Relaxed structures: BaCl2

The outermost plane of Cl on both faces of a (001) film of BaCl2 was replaced by F, Br or I. The film has 12 atoms in its cell. They relaxed, at the in-plane lattice that an earlier step gave it.

A (001) film of BaCl2, about 9 Å thick, relaxed in PBEsol (GPAW):
12
Lattice="7.7809 0 0 0 4.6863 0 0 0 20.8583" pbc="T T F"
Cl 0.141 3.515 6.459
Cl 4.888 1.172 7.116
Ba 1.864 1.172 7.267
Ba 5.858 3.515 8.868
Cl 2.773 3.515 8.966
Cl 0.038 1.172 9.642
Cl 3.929 1.172 11.217
Cl 6.663 3.515 11.893
Ba 1.967 3.515 11.99
Ba 5.754 1.172 13.591
Cl 0.998 1.172 13.743
Cl 4.031 3.515 14.399

A (001) film of BaCl2, about 9 Å thick, with F for the outermost Cl, relaxed in PBEsol (GPAW):
12
Lattice="7.7809 0 0 0 4.6863 0 0 0 20.9166" pbc="T T F"
Cl 4.821 1.172 7.006
F 0.335 3.515 7.162
Ba 1.685 1.172 7.414
Ba 5.959 3.515 8.747
Cl 2.833 3.515 9.013
Cl 7.709 1.172 9.738
Cl 3.818 1.172 11.179
Cl 6.723 3.515 11.904
Ba 2.069 3.515 12.169
Ba 5.576 1.172 13.503
F 4.226 3.515 13.755
Cl 0.931 1.172 13.911

A (001) film of BaCl2, about 9 Å thick, with Br for the outermost Cl, relaxed in PBEsol (GPAW):
12
Lattice="7.7809 0 0 0 4.6863 0 0 0 20.9166" pbc="T T F"
Br 0.065 3.515 6.252
Cl 4.911 1.172 7.181
Ba 1.906 1.172 7.274
Ba 5.851 3.515 8.925
Cl 2.767 3.515 8.981
Cl 0.062 1.172 9.657
Cl 3.953 1.172 11.259
Cl 6.657 3.515 11.935
Ba 1.96 3.515 11.992
Ba 5.797 1.172 13.643
Cl 1.02 1.172 13.736
Br 3.955 3.515 14.665

A (001) film of BaCl2, about 9 Å thick, with I for the outermost Cl, relaxed in PBEsol (GPAW):
12
Lattice="7.7809 0 0 0 4.6863 0 0 0 20.9166" pbc="T T F"
I 7.756 3.515 5.9
Ba 1.954 1.172 7.247
Cl 4.935 1.172 7.223
Cl 2.763 3.515 8.969
Ba 5.849 3.515 8.95
Cl 0.086 1.172 9.637
Cl 3.977 1.172 11.28
Cl 6.653 3.515 11.947
Ba 1.959 3.515 11.966
Cl 1.044 1.172 13.694
Ba 5.844 1.172 13.669
I 3.865 3.515 15.017
